Trigonal IrAgCd4In2 from first principles

The starting structure is that of Li2PtIn (F-43m), with Li replaced by Cd and Pt replaced by equal parts of Ir and Ag in one ordered arrangement.

GPAW relaxed the cell in PBEsol, with GPAW's PBE PAW data sets, plane waves to 550 eV, Gaussian smearing of 0.1 eV.

Computing times, on virtual CPUs of a shared server
Method | k-points | One run
PBEsol (GPAW) | 8×8×8 | 4.3 min on 8 CPUs
r2SCAN (VASP) | 8×8×8 | not given
One run is the wall time to compute the 8-atom cell from scratch, at fixed geometry with those k-points, plus any analysis of its bands, orbitals and charges, which differs between methods.

A machine-learned potential finds that this structure, once disturbed, distorts and gains at least 90 meV per atom. The density of states is a broadened average over interpolated bands, and can be 20% or more from the value at the Fermi level itself.

data_IrAgCd4In2
_symmetry_space_group_name_H-M 'R3m'
_symmetry_Int_Tables_number 160
_cell_length_a 4.755
_cell_length_b 4.755
_cell_length_c 23.292
_cell_angle_alpha 90
_cell_angle_beta 90
_cell_angle_gamma 120
loop_
_atom_site_label
_atom_site_fract_x
_atom_site_fract_y
_atom_site_fract_z
Ag1 0 0 0.0016
Cd1 0 0 0.7493
Cd2 0 0 0.3773
Cd3 0 0 0.2522
Cd4 0 0 0.872
In1 0 0 0.1302
In2 0 0 0.62
Ir1 0 0 0.4974

Formation energy (eV/atom): PBEsol gives 0.107
Volume per atom (Å³): PBEsol gives 19.01
Density of states at E_F (states/eV per atom): PBEsol gives 0.36

It has no band gap in PBEsol. OptB88-vdW in the program VASP has no result, as its relaxation didn't settle in 14 steps. The machine-learned potential SevenNet-l3i5 has no result, as it relaxes the parent to another structure.

In PBEsol it is unstable against its elements.